Relaxed structures: InGaN2

In InGaN2, every In atom was replaced by Al or Sb. Each began in the structure of InGaN2, and the atoms and the lattice relaxed within its symmetry.

InGaN2 (R3m), relaxed in PBEsol (our DFT code):
{"group": "R3m", "cell": {"a": 3.349, "c": 33.118}, "sites": [["Ga", "3a", 0, 0, 0.5587], ["Ga", "3a", 0, 0, 0.8152], ["In", "3a", 0, 0, 0.0655], ["In", "3a", 0, 0, 0.3089], ["N", "3a", 0, 0, 0.001], ["N", "3a", 0, 0, 0.2434], ["N", "3a", 0, 0, 0.5], ["N", "3a", 0, 0, 0.7572]]}

InGaN2 (R3m), relaxed in LDA (VASP):
{"group": "R3m", "cell": {"a": 3.32, "c": 32.863}, "sites": [["Ga", "3a", 0, 0, 0.1847], ["Ga", "3a", 0, 0, 0.4413], ["In", "3a", 0, 0, 0.6912], ["In", "3a", 0, 0, 0.9345], ["N", "3a", 0, 0, 0.2427], ["N", "3a", 0, 0, 0.5], ["N", "3a", 0, 0, 0.7566], ["N", "3a", 0, 0, 0.999]]}

InGaN2 (R3m), relaxed in r2SCAN-L (VASP):
{"group": "R3m", "cell": {"a": 3.368, "c": 33.3}, "sites": [["Ga", "3a", 0, 0, 0.5585], ["Ga", "3a", 0, 0, 0.8153], ["In", "3a", 0, 0, 0.0657], ["In", "3a", 0, 0, 0.3089], ["N", "3a", 0, 0, 0.0011], ["N", "3a", 0, 0, 0.2433], ["N", "3a", 0, 0, 0.5], ["N", "3a", 0, 0, 0.7574]]}

AlGaN2 (R3m), relaxed in r2SCAN-L (VASP):
{"group": "R3m", "cell": {"a": 3.139, "c": 30.791}, "sites": [["Al", "3a", 0, 0, 0.0614], ["Al", "3a", 0, 0, 0.3135], ["Ga", "3a", 0, 0, 0.5635], ["Ga", "3a", 0, 0, 0.8115], ["N", "3a", 0, 0, 0.2524], ["N", "3a", 0, 0, 0.5002], ["N", "3a", 0, 0, 0.7475], ["N", "3a", 0, 0, 0.9999]]}

SbGaN2 (R3m), unstable to distortion according to a learned potential, relaxed in PBEsol (our DFT code):
{"group": "R3m", "cell": {"a": 3.227, "c": 37.722}, "sites": [["Ga", "3a", 0, 0, 0.1803], ["Ga", "3a", 0, 0, 0.4454], ["N", "3a", 0, 0, 0.0003], ["N", "3a", 0, 0, 0.2331], ["N", "3a", 0, 0, 0.4988], ["N", "3a", 0, 0, 0.7646], ["Sb", "3a", 0, 0, 0.6967], ["Sb", "3a", 0, 0, 0.9308]]}

SbGaN2 (R3m), unstable to distortion according to a learned potential, relaxed in LDA (VASP):
{"group": "R3m", "cell": {"a": 3.202, "c": 37.171}, "sites": [["Ga", "3a", 0, 0, 0.1805], ["Ga", "3a", 0, 0, 0.4452], ["N", "3a", 0, 0, 0.2333], ["N", "3a", 0, 0, 0.4987], ["N", "3a", 0, 0, 0.7641], ["N", "3a", 0, 0, 0.9995], ["Sb", "3a", 0, 0, 0.697], ["Sb", "3a", 0, 0, 0.9317]]}

SbGaN2 (R3m), unstable to distortion according to a learned potential, relaxed in r2SCAN (our DFT code) (doubtful: it relaxed to a cell whose proportions differ from the given one's by over 8%):
{"group": "R3m", "cell": {"a": 3.228, "c": 41.912}, "sites": [["Ga", "3a", 0, 0, 0.1787], ["Ga", "3a", 0, 0, 0.4498], ["N", "3a", 0, 0, 0.0019], ["N", "3a", 0, 0, 0.2287], ["N", "3a", 0, 0, 0.5016], ["N", "3a", 0, 0, 0.7747], ["Sb", "3a", 0, 0, 0.693], ["Sb", "3a", 0, 0, 0.9217]]}

SbGaN2 (R3m), unstable to distortion according to a learned potential, relaxed in r2SCAN-L (VASP) (doubtful: it relaxed to a cell whose proportions differ from the given one's by over 8%):
{"group": "R3m", "cell": {"a": 3.239, "c": 41.439}, "sites": [["Ga", "3a", 0, 0, 0.1787], ["Ga", "3a", 0, 0, 0.449], ["N", "3a", 0, 0, 0.0022], ["N", "3a", 0, 0, 0.229], ["N", "3a", 0, 0, 0.5009], ["N", "3a", 0, 0, 0.7734], ["Sb", "3a", 0, 0, 0.6941], ["Sb", "3a", 0, 0, 0.9228]]}
